Crystal record: Ba3Zr2HfO9 (P-3m1)

This crystal was derived from Pb3Zr2TiO9 (P3m1) by replacing Pb by Ba, then replacing Ti by Hf.

Method
We optimised the atoms and lattice with plane-wave PBE in VASP, keeping the symmetry. For comparison we relaxed it with the machine-learned potential SevenNet-l3i5 and rSCAN (VASP).

Computing times, on virtual CPUs of a shared server
Method | k-points | One run
PBE (VASP) | 5×5×4 | 7.2 min on 1 CPU
rSCAN (VASP) | 5×5×4 | 3.3 min on 8 CPUs
SevenNet-l3i5 | n/a | 1.3 s on 1 CPU
One run is the wall time to compute the 15-atom cell from scratch, at fixed geometry with those k-points, plus any analysis of its bands, orbitals and charges, which differs between methods.

Structure
The crystal is trigonal (P-3m1). Its primitive cell in POSCAR format:
Ba3Zr2HfO9
1.0
5.9628 0 0
-2.9814 5.164 0
0 0 7.3033
O Hf Zr Ba
9 1 2 3
Direct
0.4991 0.9982 0.5065
0.8333 0.6667 0.841
0.1676 0.3351 0.1755
0.4991 0.5009 0.5065
0.8333 0.1667 0.841
0.1676 0.8324 0.1755
0.0018 0.5009 0.5065
0.3333 0.1667 0.841
0.6649 0.8324 0.1755
0.3333 0.6667 0.341
0.6667 0.3333 0.6731
0 0 0.009
0.3333 0.6667 0.841
0.6667 0.3333 0.1741
0 0 0.508

Hf has 6 O at 2.10 Å; Zr has 6 O at 2.11 to 2.12 Å.

Properties
Band gap (eV): PBE gives 3.29, rSCAN gives 3.83
Formation energy (eV/atom): PBE gives −3.350, SevenNet-l3i5 gives −3.283
Volume per atom (Å³): PBE gives 14.99, SevenNet-l3i5 gives 15.22, rSCAN gives 14.67
Bulk modulus (GPa): SevenNet-l3i5 gives 152
Harmonic-mean electron mass (m_e): PBE gives 0.509

In PBE the gap is indirect; the valence edge is mainly O p; the conduction edge is mainly Zr d and Hf d.

Stability
At 0 K, SevenNet-l3i5 finds no imaginary vibration in a supercell of 60 atoms.